Relaxed structures: SrMg6La5

Films of SrMg6La5 were cut with (001) or (100) faces. Each has the bulk's composition, and bare surfaces. Indices refer to the conventional cell of the ordered crystal (Immm). On the cubic axes of the simpler crystal in which Sr and La aren't told apart, (001) is of the type {110} and (100) is of the type {110}. The in-plane lattice was held at the bulk's, and all atoms relaxed.

SrMg6La5 (Immm), relaxed in PBEsol:
{"group": "Immm", "cell": {"a": 5.565, "b": 7.893, "c": 16.702}, "sites": [["La", "2d", 0, 0.5, 0], ["La", "4i", 0, 0, 0.3309], ["La", "4j", 0, 0.5, 0.3342], ["Mg", "4h", 0, 0.2386, 0.5], ["Mg", "8l", 0, 0.2547, 0.1686], ["Sr", "2a", 0, 0, 0]]}

The (001) surface of SrMg6La5 (Immm), 8.4 Å film, relaxed in r2SCAN:
12
Lattice="5.6675 0 0 0 8.0267 0 0 0 18.6547" pbc="T T F"
Mg 2.834 1.942 6.517
Mg 2.834 6.084 6.517
La 0 0 6.63
La 0 4.013 6.565
La 2.834 0 9.327
Mg 0 2.024 9.327
Sr 2.834 4.013 9.327
Mg 0 6.002 9.327
La 0 0 12.025
Mg 2.834 1.942 12.138
La 0 4.013 12.09
Mg 2.834 6.084 12.138

The (001) surface of SrMg6La5 (Immm), 8.4 Å film, relaxed in PBEsol:
12
Lattice="5.5648 0 0 0 7.8923 0 0 0 18.6547" pbc="T T F"
Mg 2.782 1.919 6.551
La 0 3.946 6.603
Mg 2.782 5.974 6.551
La 0 0 6.666
La 2.782 0 9.327
Mg 0 1.979 9.327
Sr 2.782 3.946 9.327
Mg 0 5.913 9.327
La 0 0 11.988
Mg 2.782 1.919 12.104
La 0 3.946 12.052
Mg 2.782 5.974 12.104

The (100) surface of SrMg6La5 (Immm), 8.3 Å film, relaxed in r2SCAN:
36
Lattice="16.9978 0 0 0 8.0267 0 0 0 18.5675" pbc="T T F"
Sr 8.499 4.013 6.19
La 2.793 0 6.54
La 14.205 0 6.54
Mg 0 2.077 6.465
Mg 0 5.949 6.465
Mg 5.612 1.927 6.567
Mg 11.386 1.927 6.567
La 2.796 4.013 6.584
La 14.202 4.013 6.584
Mg 5.612 6.1 6.567
Mg 11.386 6.1 6.567
La 8.499 0 6.862
Sr 0 0 9.284
La 5.797 0 9.284
La 11.201 0 9.284
Mg 2.902 1.952 9.284
Mg 14.096 1.952 9.284
Mg 8.499 2.277 9.284
La 0 4.013 9.284
La 5.661 4.013 9.284
La 11.336 4.013 9.284
Mg 8.499 5.75 9.284
Mg 2.902 6.075 9.284
Mg 14.096 6.075 9.284
La 8.499 0 11.706
La 2.793 0 12.028
La 14.205 0 12.028
Mg 5.612 1.927 12
Mg 11.386 1.927 12
La 2.796 4.013 11.983
La 14.202 4.013 11.983
Mg 5.612 6.1 12
Mg 11.386 6.1 12
Mg 0 2.077 12.103
Mg 0 5.949 12.103
Sr 8.499 4.013 12.378

The (100) surface of SrMg6La5 (Immm), 8.3 Å film, relaxed in PBEsol:
36
Lattice="16.7027 0 0 0 7.8923 0 0 0 18.5675" pbc="T T F"
Sr 8.351 3.946 6.236
Mg 0 2.022 6.499
Mg 0 5.87 6.499
La 2.761 0 6.58
La 13.941 0 6.58
Mg 5.521 1.913 6.599
Mg 11.181 1.913 6.599
La 2.754 3.946 6.633
La 13.949 3.946 6.633
Mg 5.522 5.98 6.599
Mg 11.181 5.98 6.599
La 8.351 0 6.86
Sr 0 0 9.284
La 5.68 0 9.284
La 11.022 0 9.284
Mg 2.84 1.924 9.284
Mg 13.862 1.924 9.284
Mg 8.351 2.213 9.284
La 0 3.946 9.284
La 5.551 3.946 9.284
La 11.152 3.946 9.284
Mg 8.351 5.68 9.284
Mg 2.84 5.968 9.284
Mg 13.862 5.968 9.284
La 8.351 0 11.707
La 2.754 3.946 11.935
La 13.949 3.946 11.935
La 2.761 0 11.987
La 13.941 0 11.987
Mg 5.522 1.913 11.969
Mg 11.181 1.913 11.969
Mg 5.521 5.98 11.969
Mg 11.181 5.98 11.969
Mg 0 2.022 12.068
Mg 0 5.87 12.068
Sr 8.351 3.946 12.331
